Relaxed structures: SrBi2O4

Sheets with different numbers of (100) layers were taken from layered SrBi2O4, stacked as in the bulk. Indices refer to the conventional cell of the ordered crystal (C2/m). Each sheet stands free in vacuum, and its atoms and in-plane lattice relaxed.

SrBi2O4 (C2/m), relaxed in PBE+D3(BJ) (VASP):
{"group": "C2/m", "cell": {"a": 19.185, "b": 4.366, "c": 6.041, "beta": 93.78}, "sites": [["Bi", "4i", 0.0735, 0.5, 0.2779], ["Bi", "4i", 0.0983, 0, 0.8137], ["O", "4i", 0.0881, 0.5, 0.9243], ["O", "4i", 0.0885, 0, 0.1741], ["O", "4i", 0.1741, 0.5, 0.4208], ["O", "4i", 0.2044, 0, 0.8532], ["Sr", "4i", 0.2353, 0, 0.2599]]}

A sheet of SrBi2O4 (C2/m), 1 layer, relaxed in PBE+D3(BJ) (VASP):
14
Lattice="6.0364 0 0 0 4.3575 0 0 0 19.7579" pbc="T T F"
Bi 1.562 2.179 6.485
O 0.937 0 6.826
O 5.461 2.179 6.799
Bi 4.778 0 6.991
O 2.344 2.179 8.385
O 4.875 0 9.024
Sr 1.272 0 9.587
Sr 4.133 2.179 10.17
O 0.53 2.179 10.733
O 3.062 0 11.373
Bi 0.628 2.179 12.766
O 4.469 2.179 12.932
O 5.981 0 12.959
Bi 3.843 0 13.273

A sheet of SrBi2O4 (C2/m), 2 layers, relaxed in PBE+D3(BJ) (VASP):
28
Lattice="6.0325 0 0 0 4.3601 0 0 0 29.3296" pbc="T T F"
Bi 1.543 2.18 6.471
O 0.919 0 6.808
O 5.438 2.18 6.781
Bi 4.757 0 6.972
O 2.314 2.18 8.376
O 4.854 0 9.004
Sr 1.25 0 9.573
Sr 4.107 2.18 10.153
O 0.501 2.18 10.726
O 3.051 0 11.335
Bi 0.615 2.18 12.758
O 5.962 0 12.962
O 4.457 2.18 12.953
Bi 3.81 0 13.254
Bi 0.962 0 16.076
O 4.842 0 16.368
O 0.315 2.18 16.377
Bi 4.156 2.18 16.571
O 1.72 0 17.995
O 4.271 2.18 18.604
Sr 0.665 2.18 19.176
Sr 3.522 0 19.757
O 5.95 0 20.326
O 2.457 2.18 20.954
Bi 0.015 0 22.357
O 3.853 0 22.522
O 5.366 2.18 22.549
Bi 3.229 2.18 22.858
